LaIrCoP2 (I-4m2)

The starting structure is a calculated one from the Alexandria database (agm005022483).

Structure relaxed by r2SCAN in our DFT code. Relaxed separately: PBEsol (our DFT code), the hybrid HSE03+SOC (our DFT code) and the machine-learned potential PET-OMat-S.

Computing times, on virtual CPUs of a shared AMD EPYC server
Method | k-points | One run
r2SCAN (our DFT code) | 10×10×10 | 67 s on 1 CPU
r2SCAN (VASP) | 10×10×10 | not given
PBEsol (our DFT code) | 10×10×10 | 43 s on 1 CPU
r2SCAN (our DFT code, second run) | 10×10×10 | 45 s on 1 CPU
TM (VASP) | 10×10×10 | not given
HSE06 (our DFT code) | 10×10×10 | 2.4 min on 8 CPUs
HSE03+SOC (our DFT code) | 10×10×10 | 4.1 min on 16 CPUs
PET-OMat-S | n/a | under 1 s on 1 CPU
PBEsol+DMFT (w2dynamics) | 10×10×10 | not given
One run is the wall time to compute the 5-atom cell from scratch, at fixed geometry with those k-points, plus any analysis of its bands, orbitals and charges, which differs between methods. DMFT's k-points and times are for primitive cells, which can have fewer atoms, and one run covers its bands and all the iterations of its loop.

The properties listed below are for a state with no moment on Co. The formation energy's elemental references include orthorhombic P. HSE03+SOC tends to make a metal's bands too wide and its moments too large, so a GGA is often nearer to measurement. HSE03 is the screened hybrid HSE with about the range that was first printed for it, which is shorter than HSE06's. The density of states is a broadened average over interpolated bands, and can be 20% or more from the value at the Fermi level itself. The k-mesh alone can make changes of about 3% in the density of states, so its trend here is hardly resolved.

Formation energy (eV/atom): r2SCAN gives −1.018, PBEsol gives −1.022, PET-OMat-S gives −0.969
Bulk modulus (GPa): PBEsol gives 134, PET-OMat-S gives 117
Density of states within 0.4 eV of E_F (states/eV per atom): r2SCAN gives 0.59, PBEsol gives 0.65, HSE03+SOC gives 0.37
Shear modulus (GPa): PBEsol gives 53, PET-OMat-S gives 29

At 0 K, PBEsol finds no imaginary vibration at the zone centre.

The crystal is tetragonal (I-4m2). Its primitive cell in POSCAR format:
LaIrCoP2
1.0
-3.7976 0 0
0 3.7976 0
1.8988 -1.8988 -5.912
P Co La Ir
2 1 1 1
Direct
0.6414 0.6414 0.2828
0.3586 0.3586 0.7172
0.25 0.75 0.5
0 0 0
0.75 0.25 0.5